Relaxed structures: YScInN3

Films of YScInN3 with (100) faces were cut to different thicknesses. Each has the bulk's composition, and bare surfaces. Indices refer to the conventional cell of the ordered crystal (P4/nmm). The in-plane lattice was held at the bulk's, and all atoms relaxed.

The (100) surface of YScInN3 (P4/nmm), 5.0 Å film, relaxed in r2SCAN:
18
Lattice="3.3363 0 0 0 13.9913 0 0 0 16.3164" pbc="T T F"
In 1.668 3.27 6.527
N 1.668 5.997 6.533
Y 1.668 8.189 6.549
N 1.668 0.998 6.642
N 1.668 10.69 6.581
Sc 1.668 12.899 6.697
Sc 0 1.153 8.158
N 0 3.341 8.158
Y 0 5.674 8.158
N 0 8.185 8.158
In 0 10.602 8.158
N 0 12.953 8.158
Sc 1.668 12.899 9.62
N 1.668 0.998 9.674
N 1.668 10.69 9.735
In 1.668 3.27 9.789
N 1.668 5.997 9.783
Y 1.668 8.189 9.767

The (100) surface of YScInN3 (P4/nmm), 5.0 Å film, relaxed in PBEsol:
18
Lattice="3.3164 0 0 0 13.925 0 0 0 16.3164" pbc="T T F"
In 1.658 3.279 6.532
N 1.658 5.937 6.531
N 1.658 0.992 6.646
Y 1.658 8.161 6.552
N 1.658 10.631 6.576
Sc 1.658 12.846 6.708
Sc 0 1.16 8.158
N 0 3.333 8.158
Y 0 5.652 8.158
N 0 8.12 8.158
In 0 10.542 8.158
N 0 12.901 8.158
Sc 1.658 12.846 9.608
N 1.658 0.992 9.671
N 1.658 10.631 9.74
In 1.658 3.279 9.785
N 1.658 5.937 9.785
Y 1.658 8.161 9.765

The (100) surface of YScInN3 (P4/nmm), 6.6 Å film, relaxed in r2SCAN:
24
Lattice="3.3363 0 0 0 13.9913 0 0 0 17.9746" pbc="T T F"
Y 1.668 8.197 6.487
N 1.668 10.649 6.487
N 1.668 5.72 6.574
N 1.668 1.134 6.735
In 1.668 3.395 6.724
Sc 1.668 12.88 6.754
N 0 8.123 7.933
In 0 10.593 7.901
Sc 0 1.177 8.042
N 0 12.95 8.023
Y 0 5.692 8.058
N 0 3.367 8.278
N 1.668 10.624 9.697
Y 1.668 8.299 9.917
Sc 1.668 12.815 9.933
N 1.668 1.041 9.951
N 1.668 5.868 10.042
In 1.668 3.398 10.073
Sc 0 1.111 11.221
N 0 12.858 11.239
In 0 10.597 11.251
N 0 8.272 11.4
N 0 3.343 11.487
Y 0 5.794 11.488

The (100) surface of YScInN3 (P4/nmm), 6.6 Å film, relaxed in PBEsol:
24
Lattice="3.3164 0 0 0 13.925 0 0 0 17.9746" pbc="T T F"
Y 1.658 8.124 6.505
N 1.658 10.6 6.479
N 1.658 5.742 6.584
N 1.658 1.106 6.748
In 1.658 3.372 6.74
Sc 1.658 12.821 6.771
In 0 10.529 7.888
N 0 8.075 7.957
N 0 12.891 8.045
Sc 0 1.166 8.06
Y 0 5.662 8.073
N 0 3.352 8.281
N 1.658 10.573 9.694
N 1.658 1.034 9.93
Y 1.658 8.263 9.902
Sc 1.658 12.759 9.914
N 1.658 5.85 10.018
In 1.658 3.396 10.087
Sc 0 1.104 11.203
In 0 10.553 11.234
N 0 12.819 11.226
N 0 8.184 11.39
N 0 3.325 11.496
Y 0 5.802 11.47

The (100) surface of YScInN3 (P4/nmm), 8.3 Å film, relaxed in r2SCAN:
30
Lattice="3.3363 0 0 0 13.9913 0 0 0 19.6328" pbc="T T F"
N 1.668 5.966 6.47
Y 1.668 8.224 6.499
In 1.668 3.265 6.589
N 1.668 10.707 6.583
N 1.668 1.044 6.715
Sc 1.668 12.853 6.788
Y 0 5.694 7.991
N 0 8.179 8.039
N 0 3.358 8.142
In 0 10.581 8.068
Sc 0 1.15 8.155
N 0 12.94 8.177
N 1.668 1.098 9.816
In 1.668 3.438 9.816
N 1.668 5.81 9.816
Y 1.668 8.179 9.816
N 1.668 10.624 9.816
Sc 1.668 12.874 9.816
Sc 0 1.15 11.478
N 0 3.358 11.491
N 0 12.94 11.455
Y 0 5.694 11.642
N 0 8.179 11.594
In 0 10.581 11.565
Sc 1.668 12.853 12.845
N 1.668 1.044 12.918
In 1.668 3.265 13.044
N 1.668 10.707 13.049
Y 1.668 8.224 13.133
N 1.668 5.966 13.163

The (100) surface of YScInN3 (P4/nmm), 8.3 Å film, relaxed in PBEsol:
30
Lattice="3.3164 0 0 0 13.925 0 0 0 19.6328" pbc="T T F"
N 1.658 5.998 6.487
Y 1.658 8.204 6.523
In 1.658 3.214 6.586
N 1.658 10.655 6.587
N 1.658 1.003 6.74
Sc 1.658 12.803 6.815
Y 0 5.669 7.984
N 0 3.338 8.147
N 0 8.139 8.062
In 0 10.525 8.087
Sc 0 1.14 8.181
N 0 12.88 8.199
N 1.658 1.082 9.816
In 1.658 3.435 9.816
N 1.658 5.786 9.816
Y 1.658 8.122 9.816
N 1.658 10.574 9.816
Sc 1.658 12.814 9.816
N 0 12.88 11.434
Sc 0 1.14 11.452
N 0 3.338 11.485
In 0 10.525 11.546
Y 0 5.669 11.649
N 0 8.139 11.571
Sc 1.658 12.803 12.818
N 1.658 1.003 12.893
In 1.658 3.214 13.046
N 1.658 10.655 13.046
N 1.658 5.998 13.146
Y 1.658 8.204 13.109

The (100) surface of YScInN3 (P4/nmm), 9.9 Å film, relaxed in r2SCAN:
36
Lattice="3.3363 0 0 0 13.9913 0 0 0 21.291" pbc="T T F"
N 1.668 5.761 6.494
Y 1.668 8.184 6.455
N 1.668 10.67 6.526
In 1.668 3.357 6.657
N 1.668 1.103 6.754
Sc 1.668 12.877 6.796
N 0 8.133 7.926
Y 0 5.673 8.012
In 0 10.59 7.956
Sc 0 1.171 8.11
N 0 12.947 8.109
N 0 3.358 8.228
Y 1.668 8.231 9.819
N 1.668 10.617 9.763
N 1.668 1.088 9.938
In 1.668 3.404 9.942
N 1.668 5.815 9.882
Sc 1.668 12.87 9.919
In 0 10.587 11.349
Sc 0 1.121 11.372
N 0 8.177 11.409
N 0 12.903 11.353
N 0 3.374 11.528
Y 0 5.76 11.472
N 1.668 10.633 13.063
N 1.668 1.044 13.182
Sc 1.668 12.821 13.181
In 1.668 3.401 13.335
Y 1.668 8.318 13.279
N 1.668 5.859 13.365
Sc 0 1.114 14.495
N 0 12.888 14.537
In 0 10.634 14.634
N 0 3.322 14.765
Y 0 5.807 14.836
N 0 8.23 14.797

The (100) surface of YScInN3 (P4/nmm), 9.9 Å film, relaxed in PBEsol:
36
Lattice="3.3164 0 0 0 13.925 0 0 0 21.291" pbc="T T F"
N 1.658 5.808 6.511
Y 1.658 8.13 6.483
N 1.658 10.627 6.534
In 1.658 3.313 6.679
N 1.658 1.068 6.782
Sc 1.658 12.81 6.831
Y 0 5.648 8.021
N 0 8.092 7.962
In 0 10.524 7.966
Sc 0 1.151 8.147
N 0 12.886 8.147
N 0 3.341 8.231
Y 1.658 8.185 9.822
N 1.658 10.565 9.772
N 1.658 1.077 9.934
In 1.658 3.4 9.95
N 1.658 5.799 9.875
Sc 1.658 12.804 9.923
In 0 10.525 11.341
Sc 0 1.121 11.368
N 0 8.126 11.416
N 0 12.848 11.357
N 0 3.36 11.519
Y 0 5.74 11.469
N 1.658 1.039 13.144
N 1.658 10.584 13.06
Sc 1.658 12.774 13.144
In 1.658 3.401 13.325
N 1.658 5.833 13.329
Y 1.658 8.277 13.27
Sc 0 1.115 14.46
N 0 12.857 14.509
In 0 10.612 14.612
N 0 3.298 14.757
Y 0 5.795 14.808
N 0 8.117 14.78
